Relaxed structures: CdS

In CdS, one S atom in 16 was replaced by As or Se. All runs used one cell of 32 atoms, in which the atoms and the lattice relaxed.

As substituting for S in CdS (F-43m), 1 in 16, relaxed in PBEsol (VASP):
{"group": "I-43m", "cell": {"a": 11.693}, "sites": [["As", "2a", 0, 0, 0], ["Cd", "8c", 0.1267, 0.1267, 0.8733], ["Cd", "24g", 0.124, 0.124, 0.3737], ["S", "6b", 0, 0, 0.5], ["S", "24g", 0.0005, 0.2517, 0.7483]]}

As substituting for S in CdS (F-43m), 1 in 16, relaxed in LDA (SIESTA):
{"group": "I-43m", "cell": {"a": 11.507}, "sites": [["As", "2a", 0, 0, 0], ["Cd", "8c", 0.1268, 0.1268, 0.8732], ["Cd", "24g", 0.1238, 0.1238, 0.3735], ["S", "6b", 0, 0, 0.5], ["S", "24g", 0.0008, 0.2518, 0.7482]]}

Se substituting for S in CdS (F-43m), 1 in 16, relaxed in PBEsol (VASP):
{"group": "I-43m", "cell": {"a": 11.697}, "sites": [["Cd", "8c", 0.1293, 0.1293, 0.8707], ["Cd", "24g", 0.1242, 0.1242, 0.3746], ["S", "6b", 0, 0, 0.5], ["S", "24g", 0.0002, 0.2513, 0.2513], ["Se", "2a", 0, 0, 0]]}

Se substituting for S in CdS (F-43m), 1 in 16, relaxed in TPSS (VASP):
{"group": "I-43m", "cell": {"a": 11.908}, "sites": [["Cd", "8c", 0.1291, 0.1291, 0.8709], ["Cd", "24g", 0.1243, 0.1243, 0.3747], ["S", "6b", 0, 0, 0.5], ["S", "24g", 0.0002, 0.2513, 0.2513], ["Se", "2a", 0, 0, 0]]}

Se substituting for S in CdS (F-43m), 1 in 16, relaxed in LDA (SIESTA):
{"group": "I-43m", "cell": {"a": 11.512}, "sites": [["Cd", "8c", 0.1296, 0.1296, 0.8704], ["Cd", "24g", 0.1242, 0.1242, 0.3746], ["S", "6b", 0, 0, 0.5], ["S", "24g", 0.0002, 0.2514, 0.2514], ["Se", "2a", 0, 0, 0]]}
